Relaxed structures: SrPtSbAs

The Sb and As atoms of SrPtSbAs were arranged in different patterns on the sites that they share. All patterns used one cell of 16 atoms with 8 of these sites, and the atoms and the lattice relaxed.

SrPtSbAs (Pm), relaxed in PBEsol (VASP):
{"group": "Pm", "cell": {"a": 4.566, "b": 4.798, "c": 9.058, "beta": 104.58}, "sites": [["As", "1a", 0.5385, 0, 0.0778], ["As", "1b", 0.7462, 0.5, 0.4917], ["Pt", "1a", 0.6792, 0, 0.3584], ["Pt", "1b", 0.3157, 0.5, 0.6305], ["Sb", "1a", 0.252, 0, 0.5042], ["Sb", "1b", 0.464, 0.5, 0.9281], ["Sr", "1a", 0.895, 0, 0.7901], ["Sr", "1b", 0.1095, 0.5, 0.2192]]}

SrPtSbAs (P21/m), relaxed in PBEsol (VASP):
{"group": "P2_1/m", "cell": {"a": 4.522, "b": 4.818, "c": 9.132, "beta": 104.32}, "sites": [["As", "2e", 0.2545, 0.25, 0.509], ["Pt", "2e", 0.3073, 0.75, 0.615], ["Sb", "2e", 0.4576, 0.75, 0.9126], ["Sr", "2e", 0.1147, 0.75, 0.2301]]}
